Orthorhombic Al4P3N from first principles

Al4P3N was derived from In4P3As (Amm2) by replacing In by Al, then replacing As by N.

How was it computed?
Structure relaxed by PBE in the program VASP. Also run on that structure: the hybrid HSE06 (VASP). Relaxed separately: the machine-learned potential MACE-MPA-0.

Computing times, on virtual CPUs of a shared server
Method | k-points | One run
PBE (VASP) | 7×4×4 | 47 s on 1 CPU
r2SCAN+rVV10 (VASP) | 7×4×4 | 3.4 min on 1 CPU
HSE06 (VASP) | 4×2×2 | 3.5 min on 1 CPU
MACE-MPA-0 | n/a | under 1 s on 1 CPU
One run is the wall time to compute the 8-atom cell from scratch, at fixed geometry with those k-points, plus any analysis of its bands, orbitals and charges, which differs between methods.

The formation energy's elemental references include orthorhombic P.

Where are the atoms?
The crystal is orthorhombic (Amm2). Its primitive cell in JSON:
{"lattice_angstrom": [[3.6922, 0.0, 0.0], [0.0, 5.2144, -3.7137], [0.0, 5.2144, 3.7137]], "species": ["P", "P", "P", "N", "Al", "Al", "Al", "Al"], "fractional": [[0.0, 0.3799, 0.8729], [0.0, 0.8729, 0.3799], [0.5, 0.8702, 0.8702], [0.5, 0.3726, 0.3726], [0.0, 0.0011, 0.0011], [0.5, 0.0447, 0.4825], [0.5, 0.4825, 0.0447], [0.0, 0.4761, 0.4761]]}

What is known of its stability?
At 0 K, PBE finds no imaginary vibration at the zone centre.

What does the calculation predict?
Property | Method and value
Band gap (eV) | PBE gives 0.00, HSE06 gives 0.42
Formation energy (eV/atom) | PBE gives −0.607, MACE-MPA-0 gives −0.670
Volume per atom (Å³) | PBE gives 17.87, MACE-MPA-0 gives 17.79
Bulk modulus (GPa) | PBE gives 93, MACE-MPA-0 gives 98

It has no band gap in PBE. The tight-binding model GFN1-xTB disagrees on the volume per atom, giving 19.36 Å³.